Relaxed structures: PbO

In PbO, every O atom was replaced by S or Se. Each began in the structure of PbO, and the atoms and the lattice relaxed within its symmetry.

PbS (I4/mmm), relaxed in LDA (SIESTA):
{"group": "I4/mmm", "cell": {"a": 4.145, "c": 5.884}, "sites": [["Pb", "2b", 0, 0, 0.5], ["S", "2a", 0, 0, 0]]}

PbSe (I4/mmm), relaxed in r2SCAN+rVV10 (VASP):
{"group": "I4/mmm", "cell": {"a": 4.343, "c": 6.161}, "sites": [["Pb", "2b", 0, 0, 0.5], ["Se", "2a", 0, 0, 0]]}

PbSe (I4/mmm), relaxed in LDA (SIESTA):
{"group": "I4/mmm", "cell": {"a": 4.291, "c": 6.092}, "sites": [["Pb", "2b", 0, 0, 0.5], ["Se", "2a", 0, 0, 0]]}
